Crystal record: NaAu3MnTe4 (P-43m)

This crystal was modelled from NaAu3TiTe4 (P-43m) by replacing Ti by Mn.

The geometry is from r2SCAN (VASP, 500 eV cutoff) under symmetry constraints. Single-point runs followed with the hybrid HSE06 (VASP). Values from PBEsol (VASP) and the machine-learned potential SevenNet-0 follow a separate relaxation.

Computing times, on virtual CPUs of a shared AMD EPYC server
Method | k-points | One run
r2SCAN (VASP) | 5×5×5 | not given
r2SCAN (GPAW) | 5×5×5 | 4.6 min on 6 CPUs
PBEsol (VASP) | 5×5×5 | not given
r2SCAN+SOC (VASP) | 5×5×5 | not given
rMS-RPBEl (VASP) | 5×5×5 | not given
HSE06 (VASP) | 6×6×6 | not given
SevenNet-0 | n/a | under 1 s on 1 CPU
PBEsol+DMFT (w2dynamics) | 6×6×6 | not given
One run is the wall time to compute the 9-atom cell from scratch, at fixed geometry with those k-points, plus any analysis of its bands, orbitals and charges, which differs between methods. HSE06 (VASP) takes its exact exchange from every second k-point along each axis. DMFT's k-points and times are for primitive cells, which can have fewer atoms, and one run covers its bands and all the iterations of its loop.

r2SCAN tends to overstate a metal's moments. The formation energy's elemental references include antiferromagnetic fcc Mn. HSE06 tends to make a metal's bands too wide and its moments too large, so a GGA is often nearer to measurement. The density of states is a broadened average over interpolated bands, and can be 20% or more from the value at the Fermi level itself. Bulk NaAu3MnTe4 was computed with parallel spins. At its relaxed geometry under PBEsol, one antiparallel start ends about 25 meV per magnetic atom higher, and no other order was tried.

The crystal is cubic (P-43m). Its primitive cell in extended XYZ format, in Å:
9
Lattice="6.4786 0 0 0 6.4786 0 0 0 6.4786" pbc="T T T"
Na 0 0 0
Mn 3.239 3.239 3.239
Te 1.7 1.7 1.7
Te 1.7 4.779 4.779
Te 4.779 4.779 1.7
Te 4.779 1.7 4.779
Au 0 3.239 3.239
Au 3.239 0 3.239
Au 3.239 3.239 0

Method | Formation energy (eV/atom) | Spin moment per atom (μB) | Volume per atom (Å³) | Density of states at E_F (states/eV per atom)
r2SCAN | −0.268 | 0.37 | 30.21 | 0.45
HSE06 | n/a | 0.35 | n/a | 0.35
PBEsol | −0.106 | 0.34 | 29.29 | 0.35
SevenNet-0 | −0.259 | n/a | 31.98 | n/a

It has no band gap in r2SCAN, and the states at the Fermi level are mainly Te p and Au d. It has none in HSE06 either. With 7×7×7 k-points in place of 5×5×5, r2SCAN gives a density of states at E_F of 0.49 states/eV per atom. Dynamical mean-field theory (PBEsol+DMFT in w2dynamics; U = 6 eV and J = 0.76 eV on Mn d; a static U of 2 eV on Te p) describes the paramagnet at 600 K. Such results depend on U and J, and some true Mott insulators stay metals. The paramagnet is a metal whose carriers scatter off the localised d electrons of Mn, so no mass enhancement is given. It has unscreened d moments of up to 3.8 μB.

At 0 K, SevenNet-0 finds it unstable, with imaginary vibration at the zone centre (down to 45i cm⁻¹).